Relaxed structures: AgAlMo2O8

In AgAlMo2O8, every Ag atom was replaced by Na or Au. Each began in the structure of AgAlMo2O8, and the atoms and the lattice relaxed within its symmetry.

NaAlMo2O8 (P2), held on the lattice of AgAlMo2O8, relaxed in PBE (VASP):
{"group": "P2", "cell": {"a": 4.727, "b": 5.821, "c": 5.004, "beta": 90.37}, "sites": [["Al", "1b", 0, 0.6711, 0.5], ["Mo", "1c", 0.5, 0.8168, 0], ["Mo", "1d", 0.5, 0.1944, 0.5], ["Na", "1a", 0, 0.3157, 0], ["O", "2e", 0.2397, 0.3931, 0.3828], ["O", "2e", 0.2456, 0.6439, 0.8206], ["O", "2e", 0.2521, 0.8668, 0.3111], ["O", "2e", 0.3229, 0.0972, 0.8067]]}
